Relaxed structures: La2O3

The amount of Ba in strained La2O3 was varied, by putting it in place of one La atom in cells of 25, 15 and 10 atoms. In each cell the atoms and the lattice normal to the strained plane relaxed.

Ba substituting for La in La2O3 (C2/m), under -4.5% of biaxial strain in the (11-20) plane, 16.7% Ba, spin-polarized, relaxed in PBEsol:
15
Lattice="-0.0001 -6.4586 -0.0611 5.777 -3.2491 -2.2041 -0.0383 3.289 6.4456" pbc="T T T"
Ba 1.271 -4.37 -0.092
O 3.834 -4.278 -0.125
O 1.925 -1.864 0.005
O 5.683 -6.46 0.143
La 4.299 -2.014 0.098
O 5.742 -3.168 1.838
La 4.34 -5.286 1.974
O 2.05 -5.322 2.113
La 1.351 -1.089 2.211
O 3.709 -1.11 2.181
La 1.418 -4.365 4.132
O 3.899 -4.409 4.21
O 2.017 -2.14 4.18
La 4.305 -2.058 4.28
O 0.065 3.042 6.356

Ba substituting for La in La2O3 (C2/m), under -4.5% of biaxial strain in the (11-20) plane, 25% Ba, spin-polarized, relaxed in PBEsol:
10
Lattice="0 0 4.2879 0 -6.4586 0 5.7643 -3.2293 -2.144" pbc="T T T"
La 4.389 -8.517 0
O 5.615 -6.34 0
Ba 1.308 -4.373 0
O 3.881 -4.312 0
O 2.103 -1.957 0
O 3.838 -7.641 2.144
O 2.007 -5.435 2.144
La 4.311 -5.312 2.144
O 5.704 -3.382 2.144
La 1.43 -1.172 2.144
